Relaxed structures: PbSi3C4

In PbSi3C4, one Si atom in 12 (site 3 of 3) was replaced by Al, Fe or Bi. All runs used one cell of 32 atoms, in which the atoms and the lattice relaxed.

Al substituting for Si (site 3 of 3) in PbSi3C4 (P3m1), 1 in 12, relaxed in PBEsol (GPAW):
{"group": "P3m1", "cell": {"a": 6.462, "c": 10.794}, "sites": [["Al", "1a", 0, 0, 0.2078], ["C", "1a", 0, 0, 0.0255], ["C", "1a", 0, 0, 0.4925], ["C", "1b", "1/3", "2/3", 0.7224], ["C", "1c", "2/3", "1/3", 0.2601], ["C", "3d", 0.1729, 0.3458, 0.2616], ["C", "3d", 0.3341, 0.1671, 0.7211], ["C", "3d", 0.5002, 0.0003, 0.4943], ["C", "3d", 0.5004, 0.0009, 0.0335], ["Pb", "1b", "1/3", "2/3", 0.9348], ["Pb", "3d", 0.3345, 0.1672, 0.9322], ["Si", "1a", 0, 0, 0.6676], ["Si", "1c", "2/3", "1/3", 0.4367], ["Si", "3d", 0.0048, 0.5024, 0.2076], ["Si", "3d", 0.1678, 0.3355, 0.435], ["Si", "3d", 0.5003, 0.0005, 0.6684]]}

Fe substituting for Si (site 3 of 3) in PbSi3C4 (P3m1), 1 in 12, spin-polarized, relaxed in PBEsol (GPAW):
{"group": "P3m1", "cell": {"a": 6.455, "c": 10.757}, "sites": [["C", "1a", 0, 0, 0.061], ["C", "1a", 0, 0, 0.4907], ["C", "1b", "1/3", "2/3", 0.7205], ["C", "1c", "2/3", "1/3", 0.2576], ["C", "3d", 0.0007, 0.5003, 0.0302], ["C", "3d", 0.1722, 0.3444, 0.2592], ["C", "3d", 0.3337, 0.1668, 0.7198], ["C", "3d", 0.5003, 0.0006, 0.4923], ["Fe", "1a", 0, 0, 0.2197], ["Pb", "1b", "1/3", "2/3", 0.9322], ["Pb", "3d", 0.3275, 0.1637, 0.9355], ["Si", "1a", 0, 0, 0.6674], ["Si", "1c", "2/3", "1/3", 0.4345], ["Si", "3d", 0.0008, 0.5004, 0.2023], ["Si", "3d", 0.1678, 0.3355, 0.4341], ["Si", "3d", 0.5004, 0.0008, 0.6681]]}

Bi substituting for Si (site 3 of 3) in PbSi3C4 (P3m1), 1 in 12, relaxed in PBEsol (GPAW):
{"group": "P3m1", "cell": {"a": 6.552, "c": 10.828}, "sites": [["Bi", "1a", 0, 0, 0.2004], ["C", "1a", 0, 0, 0.0014], ["C", "1a", 0, 0, 0.4903], ["C", "1b", "1/3", "2/3", 0.7237], ["C", "1c", "2/3", "1/3", 0.2621], ["C", "3d", 0.1862, 0.3725, 0.2675], ["C", "3d", 0.3349, 0.1675, 0.7191], ["C", "3d", 0.5003, 0.0005, 0.4958], ["C", "3d", 0.5008, 0.0016, 0.0336], ["Pb", "1b", "1/3", "2/3", 0.9394], ["Pb", "3d", 0.3441, 0.172, 0.9294], ["Si", "1a", 0, 0, 0.6678], ["Si", "1c", "2/3", "1/3", 0.4397], ["Si", "3d", 0.0012, 0.5006, 0.2047], ["Si", "3d", 0.1709, 0.3418, 0.4413], ["Si", "3d", 0.5002, 0.0004, 0.6697]]}
